Ru2IrCo (Cmmm)

This crystal was modelled from Ru2IrPt (Cmmm; itself made from Ir by substitution) by replacing Pt by Co.

Method
We optimised the atoms and lattice with plane-wave PBE in VASP, keeping the symmetry. We then ran r2SCAN (VASP) on the result. For comparison we relaxed it with the machine-learned potential PET-OMat-S.

Computing times, on virtual CPUs of a shared server
Method | k-points | One run
PBE (VASP) | 9×9×14 | 5.7 min on 1 CPU
r2SCAN (VASP) | 9×9×14 | 14 min on 2 CPUs
PET-OMat-S | n/a | under 1 s on 1 CPU
One run is the wall time to compute the 4-atom cell from scratch, at fixed geometry with those k-points, plus any analysis of its bands, orbitals and charges, which differs between methods.

The plasma energy is the unscreened one, from the bands' slopes on the Fermi surface, which was sampled on a fine grid of its own, and not on the k-mesh. It is not the plasmon's energy, which is shifted by transitions between bands. Among metals that have been measured, Drude fits to optical data mostly come within 10% of such values for simple and noble metals. They are up to about 40% lower for transition metals and their compounds, and lower still for strongly correlated ones. The mean over directions is a root mean square. Spin-orbit coupling can matter with Ir: in tests on metals with 5d elements, it lowered the plasma energy by 5% typically and 17% at most. Bulk Ru2IrCo was computed with parallel spins. At its relaxed geometry under PBE, the lower of two antiparallel starts ends within 15 meV per magnetic atom, so the true order is left open.

Structure
The crystal is orthorhombic (Cmmm). Its primitive cell in POSCAR format:
Ru2IrCo
1.0
2.6353 -3.7752 0
2.6353 3.7752 0
0 0 2.6686
Ru Ir Co
2 1 1
Direct
0 0.5 0.5
0.5 0 0.5
0.5 0.5 0
0 0 0

Properties
Method | Formation energy (eV/atom) | Spin moment per atom (μB) | Volume per atom (Å³) | Drude plasma energy (mean over directions), in eV
PBE | 0.096 | 0.12 | 13.27 | 7.96
PET-OMat-S | 0.109 | n/a | 13.24 | n/a
r2SCAN | n/a | 0.28 | n/a | n/a

It has no band gap in PBE, and the states at the Fermi level are mainly Ru d and Co d.

Stability
At 0 K, PET-OMat-S finds no imaginary vibration in a supercell of 64 atoms. In PBE it is unstable against its elements.